Trigonal GaB3SbP3 from first principles

GaB3SbP3 was modelled from GaP (F-43m) by replacing 75% of the Ga by B in an ordered pattern, then rearranging the B and Ga atoms into a pattern of space group P-42m, then replacing 25% of the P by Sb in an ordered pattern.

Method
Structure relaxed by PBEsol in the program VASP. Relaxed separately: the machine-learned potential MACE-MPA-0.

Computing times, on virtual CPUs of a shared server
Method | k-points | One run
PBEsol (VASP) | 5×5×5 | 38 s on 1 CPU
HSE06 (VASP) | 3×3×3 | 3.9 min on 1 CPU
MACE-MPA-0 | n/a | under 1 s on 1 CPU
One run is the wall time to compute the 8-atom cell from scratch, at fixed geometry with those k-points, plus any analysis of its bands, orbitals and charges, which differs between methods.

The formation energy's elemental references include orthorhombic P.

Properties
Property | PBEsol | MACE-MPA-0
Formation energy (eV/atom) | 0.021 | 0.007
Volume per atom (Å³) | 15.02 | 15.17
Bulk modulus (GPa) | 120 | 109

It has no band gap in PBEsol.

Stability
At 0 K, PBEsol finds no imaginary vibration at the zone centre. In PBEsol it is unstable against its elements.

Structure
The crystal is trigonal (R3m). Its primitive cell in extended XYZ format, in Å:
8
Lattice="4.9342 0.0156 0.0156 0.0156 4.9342 -0.0156 0.0156 -0.0156 4.9342" pbc="T T T"
Sb 3.661 3.764 3.764
P 1.326 3.823 1.149
P 3.586 1.164 1.164
P 1.326 1.149 3.823
B 0.071 0.072 0.072
B 2.403 0.072 2.404
B 2.403 2.404 0.072
Ga 0.12 2.355 2.355

Ga has 3 P at 2.25 and 1 Sb at 2.41 Å; B has 3 P at 2.03 to 2.08 and 1 Sb at 2.23 Å.